Relaxed structures: BiSb

The amount of Pb in BiSb was varied, by putting it in place of one Bi atom in cells of 32, 16 and 8 atoms. In each cell the atoms and the lattice relaxed.

BiSb (P21/m), relaxed in PBE (VASP):
{"group": "P2_1/m", "cell": {"a": 4.764, "b": 4.485, "c": 6.541, "beta": 95.14}, "sites": [["Bi", "2e", 0.276, 0.75, 0.9793], ["Sb", "2e", 0.2037, 0.75, 0.5157]]}

Pb substituting for Bi in BiSb (P21/m), 6.25% Pb, relaxed in PBE (VASP):
32
Lattice="-0.4644 8.9157 6.4613 -0.4644 -8.9157 6.4613 9.1856 0 6.3501" pbc="T T T"
Sb 0.72 -1.126 3.302
Sb 0.72 3.355 3.302
Bi 0.884 -5.61 6.338
Bi 5.71 -1.151 6.292
Bi 0.893 -1.088 6.339
Bi 0.893 3.317 6.339
Bi 2.969 -3.361 6.534
Bi 3.032 1.114 6.481
Bi 7.794 1.114 6.488
Bi 2.969 5.59 6.534
Sb 7.985 -3.346 9.514
Sb 3.188 1.114 9.549
Sb 7.982 1.114 9.521
Sb 3.166 -7.801 9.581
Sb 3.162 -3.356 9.579
Sb 3.162 5.585 9.579
Sb 5.075 -5.582 9.709
Sb 5.093 -1.119 9.694
Sb 5.093 3.348 9.694
Sb 5.075 7.811 9.709
Sb 0.246 -1.109 9.768
Sb 0.246 3.337 9.768
Bi 5.27 -1.14 12.734
Bi 5.27 3.369 12.734
Bi 5.245 -5.536 12.753
Bi 0.419 -1.077 12.799
Bi 7.416 -3.378 12.936
Bi 7.358 1.114 12.944
Bi 7.416 5.607 12.936
Pb 2.628 1.114 12.952
Sb 7.52 -3.341 15.975
Sb 7.513 1.114 15.986

Pb substituting for Bi in BiSb (P21/m), 12.5% Pb, relaxed in PBE (VASP):
16
Lattice="4.5242 4.4483 6.368 -4.5242 4.4483 -6.368 -5.2467 4.4483 6.322" pbc="T T T"
Sb -5.69 5.56 -3.24
Bi -8.379 7.849 -0.058
Bi -3.486 3.394 -0.042
Bi -1.28 5.56 -0.029
Bi -3.486 7.727 -0.042
Sb -6.051 5.56 3.103
Sb -1.149 5.56 3.096
Sb -6.03 10.009 3.076
Sb 0.762 3.334 3.237
Sb -4.126 7.784 3.234
Sb 0.762 7.787 3.237
Pb -1.635 5.56 6.314
Bi -3.855 7.72 6.31
Bi 3.092 5.56 6.399
Bi -1.822 10.009 6.377
Sb 0.398 7.786 9.602

Pb substituting for Bi in BiSb (P21/m), 25% Pb, relaxed in PBE (VASP):
8
Lattice="-4.8519 4.4131 0.0688 -4.8519 -4.4131 0.0688 4.3661 0 6.3583" pbc="T T T"
Bi -1.461 1.103 0.031
Pb -5.924 1.103 0.125
Sb -1.259 1.103 3.095
Sb -6.124 1.103 3.224
Sb 0.663 -1.116 3.333
Sb -4.189 -1.09 3.401
Bi 0.898 -1.229 6.353
Bi -3.953 -0.978 6.421
